TlGa2Al3As6 (P3m1)

This crystal was modelled from InGa2Al3P6 (P3m1; itself made from GaP by substitution) by replacing P by As, then replacing In by Tl.

The geometry is from r2SCAN (our DFT code, 500 eV cutoff) under symmetry constraints. Values from the hybrid HSE06 (VASP), PBEsol (VASP) and r2SCAN+SOC (our DFT code) follow a separate relaxation.

Computing times, on virtual CPUs of a shared Intel Xeon server
Method | k-points | One run
r2SCAN (our DFT code) | 7×7×1 | 77 s on 1 CPU
PBEsol (VASP) | 7×7×1 | not given
r2SCAN+SOC (our DFT code) | 7×7×1 | 2.2 min on 2 CPUs
HSE06 (VASP) | 4×4×1 | not given
HISS (our DFT code) | 4×4×1 | 3.1 min on 1 CPU
One run is the wall time to compute the 12-atom cell from scratch, at fixed geometry with those k-points, plus any analysis of its bands, orbitals and charges, which differs between methods. Semilocal runs correct the energies, forces and stresses of HSE06 (VASP) and HISS (our DFT code) for a coarse k-mesh, and a single run's time leaves them out.

The HSE06 k-mesh is coarse, which can put its gap about 0.1 eV off.

Property | r2SCAN | HSE06 | PBEsol | r2SCAN+SOC
Band gap (eV) | 0.40 | 0.79 | 0.00 | 0.30
Formation energy (eV/atom) | −0.419 | −0.433 | −0.259 | −0.422
Volume per atom (Å³) | 23.98 | 23.95 | 23.96 | 23.94
Bulk modulus (GPa) | n/a | n/a | 65 | n/a
Harmonic-mean electron mass (m_e) | 0.058 | 0.074 | n/a | 0.059
Harmonic-mean hole mass (m_e) | 0.17 | 0.21 | n/a | 0.13
Shear modulus (GPa) | n/a | n/a | 34 | n/a

In r2SCAN the valence edge is mainly As p. The hybrid HISS in our DFT code disagrees on the band gap, giving 1.17 eV.

At 0 K, r2SCAN finds no imaginary vibration at the zone centre, though the machine-learned potential PET-OMat-S finds a vibration that is very soft or unstable.

The crystal is trigonal (P3m1). Its primitive cell in extended XYZ format, in Å:
12
Lattice="2.0303 3.5166 0 -4.0607 0 0 0 0 20.1552" pbc="T T T"
Al 0 2.344 0.155
Al 0 0 9.991
Al 0 2.344 13.26
As 0 0 5.912
As 0 2.344 2.628
As 0 0 12.461
As 0 2.344 9.19
As 0 0 19.529
As 0 2.344 15.707
Ga 0 0 3.447
Ga 0 2.344 6.724
Tl 0 0 16.849

Al has 4 As at 2.45 to 2.48 Å; Tl has 4 As at 2.61 to 2.68 Å; Ga has 4 As at 2.47 to 2.48 Å.